NaICl2 (C2/c)

NaICl2 was modelled from KICl2 (C2/c) by replacing K by Na.

Method
We optimised the atoms and lattice with plane-wave r2SCAN in our DFT code, keeping the symmetry. We then ran the hybrid HSE06 (Quantum ESPRESSO) on the result. For comparison we relaxed it with PBEsol (our DFT code).

Computing times, on virtual CPUs of a shared AMD EPYC server
Method | k-points | One run
r2SCAN (our DFT code) | 6×6×3 | 63 s on 1 CPU
PBEsol (our DFT code) | 6×6×3 | 33 s on 1 CPU
r2SCAN+D4 (our DFT code) | 6×6×3 | 26 s on 1 CPU
rMS-RPBEl (VASP) | 6×6×3 | not given
DD-RSH-CAM (VASP) | 3×3×2 | not given
HSE06 (Quantum ESPRESSO) | 3×3×2 | not given
One run is the wall time to compute the 8-atom cell from scratch, at fixed geometry with those k-points, plus any analysis of its bands, orbitals and charges, which differs between methods. One run of DD-RSH-CAM (VASP) leaves out the run for its permittivity.

The HSE06 k-mesh misses a band edge, which was reached by a step of 0.21 eV along the r2SCAN bands. Spin-orbit coupling is left out of the properties listed below, though the crystal holds I. The formation energy's elemental references include the I2 molecule.

Structure
The crystal is monoclinic, C2/c (No. 15), with a = 14.750 Å, b = 4.200 Å, c = 8.066 Å, β = 102.1°. Its sites are Cl 8f (0.1598, 0.229, 0.141); Na 4d (1/4, 3/4, 0); I 4a (0, 0, 0). Na has 6 Cl at 2.78 to 2.92 Å.

Stability
At 0 K, r2SCAN finds no imaginary vibration at the zone centre, though local-orbital LDA in the program SIESTA finds a vibration that is very soft or unstable.

Properties
Property | r2SCAN | HSE06 | PBEsol
Band gap (eV) | 1.98 | 2.78 | 1.70
Formation energy (eV/atom) | −1.178 | n/a | −1.082
Volume per atom (Å³) | 30.54 | n/a | 29.99
Mean static permittivity | 10.0 | n/a | 9.7
Bulk modulus (GPa) | n/a | n/a | 13
Harmonic-mean electron mass (m_e) | 0.938 | n/a | 0.898

In r2SCAN the gap is direct; the valence edge is mainly I p; the conduction edge is mainly I p and Cl p. rMS-RPBEl in the program VASP disagrees on the volume per atom, giving 36.99 Å³. The hybrid DD-RSH-CAM in the program VASP disagrees on the band gap, giving 4.16 eV.